Orthorhombic TiMo2Ru from first principles

This crystal was built from TiV2Ru (Immm) by replacing V by Mo.

How was it computed?
The DFT code relaxed the cell in r2SCAN, with the DFT code's soft PAW datasets, plane waves to 500 eV, Gaussian smearing of 0.1 eV. A copy was also relaxed with the hybrid HSE06.

Computing times, on virtual CPUs of a shared AMD EPYC server
Method | k-points | One run
r2SCAN | 13×13×13 | 78 s on 1 CPU
r2SCAN+rVV10 | 13×13×13 | 40 s on 1 CPU
HSE06 | 11×11×11 | 39 s on 8 CPUs
HSE12s | 11×11×11 | 40 s on 8 CPUs
One run is the wall time to compute the 4-atom cell from scratch, at fixed geometry with those k-points, plus any analysis of its bands, orbitals and charges, which differs between methods.

The plasma energy is the unscreened one, from the bands' slopes on the Fermi surface, which was sampled on a fine grid of its own, and not on the k-mesh. It is not the plasmon's energy, which is shifted by transitions between bands. Among metals that have been measured, Drude fits to optical data mostly come within 10% of such values for simple and noble metals. They are up to about 40% lower for transition metals and their compounds, and lower still for strongly correlated ones. The mean over directions is a root mean square. The resistivity is only the part that phonons cause in a perfect, ordered crystal, by the Boltzmann equation with harmonic phonons and no thermal expansion. In tests, half of 74 compounds measured 1.1 to 2 times r2SCAN's value, or 1.2 to 2.1 times PBEsol's, in part from their defects. A quarter measured more, carbides often several times as much, and a few about a third less than was computed. The mean over directions is the inverse of the mean conductivity, and is near a polycrystal's value. HSE06 tends to make a metal's bands too wide and its moments too large, so a GGA is often nearer to measurement.

Where are the atoms?
The crystal is orthorhombic (Immm). Its primitive cell in POSCAR format:
TiMo2Ru
1.0
-3.1094 0 0
0 4.3201 0
1.5547 -2.16 -4.4905
Ti Mo Ru
1 2 1
Direct
0 0 0
0.2506 0.7506 0.5012
0.7494 0.2494 0.4988
0.5 0.5 0

What is known of its stability?
At 0 K, r2SCAN finds no imaginary vibration in a supercell of 500 atoms.

What does the calculation predict?
Method | Formation energy (eV/atom) | Volume per atom (Å³) | Resistivity from phonons at 300 K (mean over directions), in μΩ cm | Drude plasma energy (mean over directions), in eV
r2SCAN | −0.245 | 15.08 | 10.34 | 6.36
HSE06 | −0.280 | 14.88 | n/a | n/a

It has no band gap in r2SCAN, and the states at the Fermi level are mainly Mo d and Ti d. It has none in HSE06 or HSE12s either.